Relaxed structures: KSn2Br5

In KSn2Br5, every Sn atom was replaced by Ge or Pb. Each began in the structure of KSn2Br5, and the atoms and the lattice relaxed within its symmetry.

KSn2Br5 (I4/mcm), relaxed in PBEsol (CP2K):
{"group": "I4/mcm", "cell": {"a": 8.326, "c": 14.2}, "sites": [["Br", "4c", 0, 0, 0], ["Br", "16l", 0.1574, 0.3426, 0.1392], ["K", "4a", 0, 0, 0.25], ["Sn", "8h", 0.1664, 0.3336, 0.5]]}

KGe2Br5 (I4/mcm), unstable to distortion according to a learned potential, relaxed in PBE (Quantum ESPRESSO):
{"group": "I4/mcm", "cell": {"a": 8.432, "c": 14.653}, "sites": [["Br", "4c", 0, 0, 0], ["Br", "16l", 0.1578, 0.3422, 0.1323], ["Ge", "8h", 0.2086, 0.2914, 0.5], ["K", "4a", 0, 0, 0.25]]}

KGe2Br5 (I4/mcm), unstable to distortion according to a learned potential, relaxed in PBEsol (CP2K):
{"group": "I4/mcm", "cell": {"a": 8.11, "c": 14.136}, "sites": [["Br", "4c", 0, 0, 0], ["Br", "16l", 0.1574, 0.3426, 0.1344], ["Ge", "8h", 0.1924, 0.3076, 0.5], ["K", "4a", 0, 0, 0.25]]}

KPb2Br5 (I4/mcm), relaxed in PBE (Quantum ESPRESSO):
{"group": "I4/mcm", "cell": {"a": 8.522, "c": 14.877}, "sites": [["Br", "4c", 0, 0, 0], ["Br", "16l", 0.1558, 0.3442, 0.1343], ["K", "4a", 0, 0, 0.25], ["Pb", "8h", 0.1658, 0.3342, 0.5]]}

KPb2Br5 (I4/mcm), relaxed in PBEsol (CP2K):
{"group": "I4/mcm", "cell": {"a": 8.461, "c": 14.053}, "sites": [["Br", "4c", 0, 0, 0], ["Br", "16l", 0.1537, 0.3463, 0.141], ["K", "4a", 0, 0, 0.25], ["Pb", "8h", 0.1616, 0.3384, 0.5]]}

KGe2Br5 (I4/mcm), held on the lattice of KSn2Br5, relaxed in r2SCAN (VASP):
{"group": "I4/mcm", "cell": {"a": 8.407, "c": 14.684}, "sites": [["Br", "4c", 0, 0, 0], ["Br", "16l", 0.159, 0.341, 0.1317], ["Ge", "8h", 0.2099, 0.2901, 0.5], ["K", "4a", 0, 0, 0.25]]}

KGe2Br5 (I4/mcm), held on the lattice of KSn2Br5, relaxed in PBE (Quantum ESPRESSO):
{"group": "I4/mcm", "cell": {"a": 8.467, "c": 15.056}, "sites": [["Br", "4c", 0, 0, 0], ["Br", "16l", 0.1589, 0.3411, 0.1297], ["Ge", "8h", 0.2096, 0.2904, 0.5], ["K", "4a", 0, 0, 0.25]]}

KGe2Br5 (I4/mcm), held on the lattice of KSn2Br5, relaxed in PBEsol (CP2K):
{"group": "I4/mcm", "cell": {"a": 8.327, "c": 14.203}, "sites": [["Br", "4c", 0, 0, 0], ["Br", "16l", 0.1565, 0.3435, 0.1337], ["Ge", "8h", 0.201, 0.299, 0.5], ["K", "4a", 0, 0, 0.25]]}
